Relaxed structures: CdZnSeTe

Biaxial strain was applied to CdZnSeTe in the (001) plane. Positive strain is tensile. Indices refer to the conventional cell of the ordered crystal (Pm). The atoms and the rest of the lattice relaxed, so that the only stress is the imposed one.

CdZnSeTe (Pm), relaxed in PBE (VASP):
{"group": "Pm", "cell": {"a": 7.131, "b": 4.359, "c": 7.607, "beta": 90.49}, "sites": [["Cd", "1a", 0.9874, 0, 0.6723], ["Cd", "1b", 0.5104, 0.5, 0.8546], ["Se", "1b", 0.3659, 0.5, 0.18], ["Se", "1b", 0.8865, 0.5, 0.8541], ["Te", "1a", 0.3841, 0, 0.6509], ["Te", "1a", 0.8669, 0, 0.3132], ["Zn", "1a", 0.4894, 0, 0.3153], ["Zn", "1b", 0.0129, 0.5, 0.1595]]}

CdZnSeTe (Pm), -2% biaxial strain in the (001) plane, relaxed in PBE (VASP):
{"group": "Pm", "cell": {"a": 6.989, "b": 4.272, "c": 7.746, "beta": 90.49}, "sites": [["Cd", "1a", 0.9856, 0, 0.6731], ["Cd", "1b", 0.5069, 0.5, 0.8545], ["Se", "1b", 0.3675, 0.5, 0.1756], ["Se", "1b", 0.8879, 0.5, 0.8595], ["Te", "1a", 0.3864, 0, 0.6448], ["Te", "1a", 0.8691, 0, 0.3188], ["Zn", "1a", 0.489, 0, 0.3136], ["Zn", "1b", 0.0111, 0.5, 0.1602]]}

CdZnSeTe (Pm), -1% biaxial strain in the (001) plane, relaxed in PBE (VASP):
{"group": "Pm", "cell": {"a": 7.06, "b": 4.315, "c": 7.675, "beta": 90.49}, "sites": [["Cd", "1a", 0.9865, 0, 0.6724], ["Cd", "1b", 0.5088, 0.5, 0.8547], ["Se", "1b", 0.3666, 0.5, 0.178], ["Se", "1b", 0.8872, 0.5, 0.8566], ["Te", "1a", 0.3852, 0, 0.648], ["Te", "1a", 0.8679, 0, 0.3158], ["Zn", "1a", 0.4891, 0, 0.3147], ["Zn", "1b", 0.0121, 0.5, 0.1597]]}

CdZnSeTe (Pm), +1% biaxial strain in the (001) plane, relaxed in PBE (VASP):
{"group": "Pm", "cell": {"a": 7.202, "b": 4.403, "c": 7.541, "beta": 90.49}, "sites": [["Cd", "1a", 0.9885, 0, 0.6721], ["Cd", "1b", 0.5121, 0.5, 0.8546], ["Se", "1b", 0.365, 0.5, 0.1818], ["Se", "1b", 0.886, 0.5, 0.8516], ["Te", "1a", 0.3832, 0, 0.6538], ["Te", "1a", 0.8658, 0, 0.3108], ["Zn", "1a", 0.4894, 0, 0.3159], ["Zn", "1b", 0.0134, 0.5, 0.1594]]}

CdZnSeTe (Pm), +2% biaxial strain in the (001) plane, relaxed in PBE (VASP):
{"group": "Pm", "cell": {"a": 7.274, "b": 4.446, "c": 7.478, "beta": 90.49}, "sites": [["Cd", "1a", 0.9897, 0, 0.6719], ["Cd", "1b", 0.5138, 0.5, 0.8546], ["Se", "1b", 0.364, 0.5, 0.1837], ["Se", "1b", 0.8856, 0.5, 0.8489], ["Te", "1a", 0.3825, 0, 0.6568], ["Te", "1a", 0.8648, 0, 0.3085], ["Zn", "1a", 0.4893, 0, 0.3165], ["Zn", "1b", 0.0137, 0.5, 0.1591]]}

CdZnSeTe (Pm), +2% biaxial strain in the (001) plane, other dimensions held, relaxed in PBE (VASP):
{"group": "Pm", "cell": {"a": 7.274, "b": 4.446, "c": 7.607, "beta": 90.5}, "sites": [["Cd", "1a", 0.9892, 0, 0.6727], ["Cd", "1b", 0.512, 0.5, 0.854], ["Se", "1b", 0.3649, 0.5, 0.1811], ["Se", "1b", 0.8857, 0.5, 0.8512], ["Te", "1a", 0.3833, 0, 0.6543], ["Te", "1a", 0.8662, 0, 0.3113], ["Zn", "1a", 0.4894, 0, 0.3166], ["Zn", "1b", 0.0127, 0.5, 0.1587]]}
